Crystal record: Hg4Te3Se (P-43m)

Hg4Te3Se was derived from CdTe (F-43m) by replacing 25% of the Te by Se in an ordered pattern, then replacing Cd by Hg.

We optimised the atoms and lattice with plane-wave LDA in VASP, keeping the symmetry. For comparison we relaxed it with the machine-learned potential PET-OMat-S+D3(BJ).

Computing times, on virtual CPUs of a shared server
Method | k-points | One run
LDA (VASP) | 4×4×4 | 65 s on 1 CPU
r2SCAN+D3(BJ) (VASP) | 4×4×4 | 7.3 min on 1 CPU
PET-OMat-S+D3(BJ) | n/a | under 1 s on 1 CPU
One run is the wall time to compute the 8-atom cell from scratch, at fixed geometry with those k-points, plus any analysis of its bands, orbitals and charges, which differs between methods.

Cubic, P-43m (No. 215), with a = 6.364 Å
Hg 4e (0.242, 0.242, 0.758)
Se 1a (0, 0, 0)
Te 3c (0, 1/2, 1/2)

Hg has 1 Se at 2.67 and 3 Te at 2.79 Å.

Method | Formation energy (eV/atom) | Volume per atom (Å³) | Bulk modulus (GPa) | Highest TO phonon at Γ (cm⁻¹)
LDA | −0.145 | 32.22 | 49 | 158
PET-OMat-S+D3(BJ) | −0.098 | 33.76 | 40 | 148

It has no band gap in LDA. The force field Stillinger-Weber disagrees on the highest TO phonon at Γ, giving 198 cm⁻¹.

At 0 K, LDA finds no imaginary vibration at the zone centre, though local-orbital revPBE+D3(BJ) in the program CP2K finds a vibration that is very soft or unstable.